Monoclinic MgHgS2 from first principles

This crystal was built from MgHgTe2 (C2/c) by replacing Te by S.

How was it computed?
We optimised the atoms and lattice with plane-wave PBEsol in GPAW, keeping the symmetry. We then ran the hybrid HSE06 (VASP) on the result. For comparison we relaxed it with the machine-learned potential MACE-MPA-0+D3(BJ).

Computing times, on virtual CPUs of a shared Intel Xeon server
Method | k-points | One run
PBEsol (GPAW) | 7×7×2 | 2.6 min on 2 CPUs
r2SCAN (VASP) | 7×7×2 | not given
SCAN+rVV10 (VASP) | 7×7×2 | not given
DSH (VASP) | 4×4×1 | not given
HSE06 (VASP) | 5×5×2 | not given
MACE-MPA-0+D3(BJ) | n/a | under 1 s on 1 CPU
One run is the wall time to compute the 8-atom cell from scratch, at fixed geometry with those k-points, plus any analysis of its bands, orbitals and charges, which differs between methods. One run of DSH (VASP) leaves out the run for its permittivity. Semilocal runs correct the energies, forces and stresses of HSE06 (VASP) for a coarse k-mesh, and a single run's time leaves them out.

Spin-orbit coupling is left out of the properties listed below, though the crystal holds Hg. The formation energy's elemental references include the S8 molecule. The HSE06 k-mesh is coarse, which can put its gap about 0.05 eV off.

Where are the atoms?
The crystal is monoclinic (C2/c). Its primitive cell in JSON:
{"lattice_angstrom": [[3.3152, -1.974, 0.1982], [3.3152, 1.974, 0.1982], [-1.2793, 0.0, 12.8962]], "species": ["Mg", "Mg", "S", "S", "S", "S", "Hg", "Hg"], "fractional": [[0.6157, 0.3843, 0.25], [0.3843, 0.6157, 0.75], [0.0987, 0.2446, 0.646], [0.9013, 0.7554, 0.354], [0.7554, 0.9013, 0.854], [0.2446, 0.0987, 0.146], [0.0, 0.5, 0.0], [0.5, 0.0, 0.5]]}

What does the calculation predict?
Band gap (eV): PBEsol gives 1.86, HSE06 gives 2.89
Formation energy (eV/atom): PBEsol gives −0.792, MACE-MPA-0+D3(BJ) gives −0.858
Volume per atom (Å³): PBEsol gives 21.22, MACE-MPA-0+D3(BJ) gives 21.23
Bulk modulus (GPa): MACE-MPA-0+D3(BJ) gives 41

In PBEsol the valence edge is mainly S p; the conduction edge is mainly Hg s and S p. Local-orbital LDA in the program SIESTA disagrees on the volume per atom, giving 19.61 Å³.

What is known of its stability?
At 0 K, r2SCAN in the program VASP finds no imaginary vibration at the zone centre.